Relaxed structures: PtNiSiGe

Films of PtNiSiGe were cut with (001) or (100) faces. Each has the bulk's composition, and bare surfaces. Indices refer to the conventional cell of the ordered crystal (P21). The in-plane lattice was held at the bulk's, and all atoms relaxed.

PtNiSiGe (P21), relaxed in LDA:
{"group": "P2_1", "cell": {"a": 5.387, "b": 5.822, "c": 7.038, "beta": 90.06}, "sites": [["Ge", "2a", 0.0629, 0.9087, 0.1233], ["Ge", "2a", 0.4276, 0.0963, 0.8751], ["Ni", "2a", 0.2468, 0.3083, 0.1378], ["Ni", "2a", 0.2477, 0.3063, 0.6147], ["Pt", "2a", 0.2573, 0.6876, 0.3859], ["Pt", "2a", 0.2603, 0.6877, 0.8606], ["Si", "2a", 0.0643, 0.9201, 0.6238], ["Si", "2a", 0.4231, 0.085, 0.3773]]}

The (001) surface of PtNiSiGe (P21), 14.1 Å film, relaxed in LDA:
32
Lattice="5.386 0 0 0 5.8219 0 0 0 25.3393" pbc="T T F"
Ge 0.549 5.456 6.362
Ge 3.1 3.412 6.521
Pt 3.982 1.059 6.759
Ni 1.333 1.782 6.943
Si 2.331 0.425 8.329
Si 5.002 2.476 8.266
Pt 1.376 4.022 8.363
Ni 4.069 4.655 8.413
Pt 3.998 1.098 10.007
Ni 1.324 1.776 9.974
Si 3.09 3.382 10
Si 0.35 5.376 10.013
Pt 1.406 4.012 11.676
Ni 4.054 4.698 11.691
Ge 2.286 0.561 11.803
Ge 5.054 2.387 11.823
Ge 3.084 3.472 13.536
Ge 0.316 5.298 13.516
Ni 1.316 1.787 13.649
Pt 3.965 1.101 13.663
Si 2.28 0.471 15.339
Si 5.02 2.465 15.326
Pt 1.372 4.009 15.332
Ni 4.046 4.687 15.365
Ni 1.301 1.744 16.927
Pt 3.995 1.111 16.976
Si 3.039 3.336 17.01
Si 0.368 5.387 17.073
Ni 4.038 4.693 18.396
Pt 1.388 3.97 18.581
Ge 2.27 0.501 18.819
Ge 4.821 2.545 18.977

The (100) surface of PtNiSiGe (P21), 10.8 Å film, relaxed in LDA:
32
Lattice="7.0398 0 0 0 5.8219 0 0 0 22.9946" pbc="T T F"
Ge 5.274 3.635 6.549
Si 1.807 3.472 6.713
Pt 5.037 1.159 7.409
Pt 1.963 1.142 7.463
Ni 0.137 4.686 7.562
Ni 3.438 4.728 7.584
Ge 7.002 2.28 8.256
Si 3.538 2.538 8.41
Ge 5.302 5.296 9.104
Si 1.784 5.366 9.175
Ni 1.85 1.739 10.147
Pt 0.118 3.885 10.133
Ni 5.202 1.764 10.181
Pt 3.458 3.955 10.251
Si 3.54 0.445 11.075
Ge 7.02 0.487 11.073
Si 1.756 3.356 11.92
Ge 5.315 3.398 11.922
Pt 1.837 1.044 12.743
Ni 3.445 4.65 12.848
Ni 0.093 4.675 12.814
Pt 5.178 0.974 12.861
Si 3.512 2.455 13.819
Ge 7.033 2.385 13.891
Si 1.758 5.449 14.585
Ge 5.333 5.191 14.738
Ni 1.858 1.817 15.411
Ni 5.159 1.775 15.433
Pt 3.333 4.053 15.532
Pt 0.258 4.07 15.585
Si 3.489 0.561 16.281
Ge 0.022 0.724 16.446
